Magnetic moments of Mn2ZnO3 (Immm)

The starting structure is that of MgCu2O3 (Pmmn), with Cu replaced by Mn, and Mg replaced by Zn.

VASP relaxed the atoms and the lattice in PBE+U, with PBE PAW potentials (O, Mn_pv, Zn), a 520 eV cutoff, Gaussian smearing of 0.05 eV, U = 3.9 eV on Mn d and 5×5×5 k-points along the computed cell's own vectors. r2SCAN was run once at that geometry, with no U, from the same starting spins. The spins are collinear and spin–orbit coupling is left out, so no moment has an orbital part. An atom's moment is the part within a sphere round it, so the atoms' moments needn't add up to the cell's. In a test, such moments on V to Ni lay typically 0.2 to 0.4 μB from measured ordered moments. In a test, a search of spin orders like the one below ended with antiparallel spins for three in four known antiferromagnets, and with parallel ones for seven in eight ferromagnets.

Computing times, on virtual CPUs of a shared server
Method | k-points | Work | Runs | Total CPU time
PBE+U (VASP) | 5×5×5 | 1 cell of 24 atoms, relaxed | 8 | 4 h
r2SCAN (VASP) | 5×5×5 | 1 cell of 24 atoms, fixed geometry | 1 | 77 min
A total includes any relaxation, mostly from another method's geometry, and further runs for band edges, spin states, other properties or references, whose cells and meshes can differ.

The PBE+U formation energy is against the pure elements, each relaxed by the same method but with no U on Mn. It includes the fitted corrections of Wang et al. (2021) that the Materials Project uses: −0.687 eV for each O and −1.668 eV for each Mn. In a test on known compounds, such values lay typically 0.05 eV per atom from measured enthalpies, and over 0.18 in one case of ten. It doesn't show whether the crystal is stable against other compounds.

Net spin moment of the 24-atom cell: PBE+U gives 0.00 μB, r2SCAN gives 0.00 μB
Formation energy: PBE+U gives −1.857 eV/atom
Volume: PBE+U gives 10.99 Å³ per atom

In PBE+U the state given has antiparallel spins that cancel, and a gap at the computed k-points. Its spins started with sizes of 5 μB on Mn. The cell was doubled to hold this order. The crystal was first relaxed from a start with parallel spins, and two other patterns of signs were then tried at that geometry. The lower lay 51 meV per atom of Mn below the first state, so it was relaxed in its turn and is the one given. The first had parallel spins, with a net moment of 40.00 μB for this cell. An order that wasn't tried may lie lower. The relaxation kept the symmetry of the atoms and their starting spins. Any distortions of under 0.02 Å were then averaged out. The crystal started in the space group Pmmn and ended in Immm. That change may belong to this one state at 0 K, and need not be seen in a sample.

The crystal is orthorhombic (Immm). Its 24-atom cell in POSCAR format:
Mn2ZnO3
1.0
4.4698 0 3.1247
4.4698 0 -3.1247
0 9.4379 3.1247
O Mn Zn
12 8 4
Direct
0.2056 0.2944 0.3388
0.0444 0.4556 0.6612
0.2944 0.7056 0.1612
0.375 0.125 0
0.125 0.875 0.5
0.9556 0.0444 0.8388
0.7056 0.7944 0.3388
0.5444 0.9556 0.6612
0.7944 0.2056 0.1612
0.875 0.625 0
0.625 0.375 0.5
0.4556 0.5444 0.8388
0.2078 0.2922 0.8343
0.5422 0.9578 0.1657
0.7922 0.2078 0.6657
0.9578 0.0422 0.3343
0.7078 0.7922 0.8343
0.0422 0.4578 0.1657
0.2922 0.7078 0.6657
0.4578 0.5422 0.3343
0.375 0.125 0.5
0.125 0.875 0
0.875 0.625 0.5
0.625 0.375 0

Spin moments in μB, in the same order of atoms:
PBE+U: 0.00 0.00 0.00 0.00 0.00 0.00 0.00 0.00 0.00 0.00 0.00 0.00 4.58 −4.58 4.58 4.58 −4.58 4.58 −4.58 −4.58 0.00 0.00 0.00 0.00
r2SCAN: 0.00 0.00 0.00 0.00 0.00 0.00 0.00 0.00 0.00 0.00 0.00 0.00 4.48 −4.48 4.48 4.48 −4.48 4.48 −4.48 −4.48 0.00 0.00 0.00 0.00